Relaxed structures: In2O3

In In2O3, every In atom was replaced by Al, Sc or Ga. Each began in the structure of In2O3, and the atoms and the lattice relaxed within its symmetry.

Sc2O3 (R-3c), held on the lattice of In2O3, relaxed in PBE (VASP):
{"group": "R-3c", "cell": {"a": 5.581, "c": 14.768}, "sites": [["O", "18e", 0, 0.2992, 0.25], ["Sc", "12c", 0, 0, 0.1448]]}
